Relaxed structures: TiTaNb2N4

In TiTaNb2N4, every Ti atom was replaced by V, Cr, Zr or Hf. Each began in the structure of TiTaNb2N4, and the atoms and the lattice relaxed within its symmetry.

CrTaNb2N4 (R-3m), held on the lattice of TiTaNb2N4, spin-polarized, relaxed in PBEsol (VASP):
{"group": "R-3m", "cell": {"a": 3.057, "c": 30.286}, "sites": [["Cr", "3a", 0, 0, 0], ["N", "6c", 0, 0, 0.1249], ["N", "6c", 0, 0, 0.3703], ["Nb", "6c", 0, 0, 0.2524], ["Ta", "3b", 0, 0, 0.5]]}
